Crystal record: Na5Cr2Ni4O12 (P-1)

The starting structure is that of Na5Ni6O12 (P-1), with the Ni on one of its sites replaced by Cr.

VASP relaxed the atoms and the lattice in PBE+U, with PBE PAW potentials (O, Na_pv, Cr_pv, Ni_pv), a 520 eV cutoff, Gaussian smearing of 0.05 eV, U = 3.7 eV on Cr d, U = 6.2 eV on Ni d and 4×4×4 k-points along the computed cell's own vectors. r2SCAN was run once at that geometry, with no U, from the same starting spins. Its potential for Cr has the 3p shell in the core. The spins are collinear and spin–orbit coupling is left out, so no moment has an orbital part. An atom's moment is the part within a sphere round it, so the atoms' moments needn't add up to the cell's. In a test, such moments on V to Ni lay typically 0.2 to 0.4 μB from measured ordered moments. In a test, a search of spin orders like the one below ended with antiparallel spins for three in four known antiferromagnets, and with parallel ones for seven in eight ferromagnets.

Computing times, on virtual CPUs of a shared server
Method | k-points | Work | Runs | Total CPU time
PBE+U (VASP) | 4×4×4 | 1 cell of 23 atoms, relaxed | 28 | 43 h
r2SCAN (VASP) | 4×4×4 | 1 cell of 23 atoms, fixed geometry | 1 | 2.2 h
A total includes any relaxation, mostly from another method's geometry, and further runs for band edges, spin states, other properties or references, whose cells and meshes can differ.

In a metal, r2SCAN tends to overstate moments. The PBE+U formation energy is against the pure elements, each relaxed by the same method but with no U on Cr or Ni. It includes the fitted corrections of Wang et al. (2021) that the Materials Project uses: −0.687 eV for each O, −1.999 eV for each Cr and −2.541 eV for each Ni. In a test on known compounds, such values lay typically 0.05 eV per atom from measured enthalpies, and over 0.18 in one case of ten. It doesn't show whether the crystal is stable against other compounds.

The crystal is triclinic, P-1 (No. 2), with a = 5.987 Å, b = 7.035 Å, c = 7.049 Å, α = 101.9°, β = 114.6°, γ = 102.0°. These and the sites are of the conventional cell, and the computed one has 23 atoms.

Element | Site | Position | Spin moment in PBE+U (μB) | Spin moment in r2SCAN (μB)
O | 2i | 0.1279, 0.2037, 0.9070 | −0.08 | −0.03
O | 2i | 0.6146, 0.5105, 0.2035 | −0.04 | 0.00
O | 2i | 0.1109, 0.5272, 0.2132 | −0.11 | −0.06
O | 2i | 0.3732, 0.7965, 0.1088 | −0.12 | −0.06
O | 2i | 0.8857, 0.1532, 0.4559 | −0.08 | 0.06
O | 2i | 0.3732, 0.1231, 0.4384 | −0.17 | 0.06
Na | 2i | 0.5023, 0.1681, 0.1824 | 0.00 | 0.00
Na | 1g | 0, 1/2, 1/2 | 0.00 | 0.00
Na | 2i | 0.0150, 0.1728, 0.1851 | 0.00 | 0.00
Cr | 2i | 0.2534, 0.4955, 0.0020 | 2.26 | 2.34
Ni | 2i | 0.2482, 0.1660, 0.6647 | 1.66 | 1.37
Ni | 2i | 0.2504, 0.8297, 0.3354 | 1.25 | 0.75

Property | Method and value
Net spin moment of the 23-atom cell | PBE+U gives 9.00 μB, r2SCAN gives 9.00 μB
Formation energy | PBE+U gives −1.608 eV/atom
Volume | PBE+U gives 10.85 Å³ per atom

In PBE+U the state given has parallel spins, and no gap or one of under 0.1 eV. Its spins started with sizes of 4 μB on Cr and 3 μB on Ni. The crystal was first relaxed from a start with parallel spins, and two other patterns of signs were then tried at that geometry. The first state is the one given. The nearest other had antiparallel spins that cancel, and lay 31 meV per atom of Cr or Ni above it. An order that wasn't tried may lie lower. The relaxation kept the symmetry of the atoms and their starting spins. Any distortions of under 0.02 Å were then averaged out.